Relaxed structures: Cr3NbTi2N6

In Cr3NbTi2N6, every Ti atom was replaced by V, Zr or Hf. Each began in the structure of Cr3NbTi2N6, and the atoms and the lattice relaxed within its symmetry.

Cr3NbZr2N6 (P3m1), held on the lattice of Cr3NbTi2N6, spin-polarized, relaxed in PBEsol (VASP):
{"group": "P3m1", "cell": {"a": 2.98, "c": 14.195}, "sites": [["Cr", "1a", 0, 0, 0.3314], ["Cr", "1c", "2/3", "1/3", 0.1746], ["Cr", "1c", "2/3", "1/3", 0.6635], ["N", "1a", 0, 0, 0.1053], ["N", "1a", 0, 0, 0.5895], ["N", "1b", "1/3", "2/3", 0.253], ["N", "1b", "1/3", "2/3", 0.7355], ["N", "1c", "2/3", "1/3", 0.4008], ["N", "1c", "2/3", "1/3", 0.915], ["Nb", "1a", 0, 0, 0.8258], ["Zr", "1b", "1/3", "2/3", 0.0108], ["Zr", "1b", "1/3", "2/3", 0.4946]]}
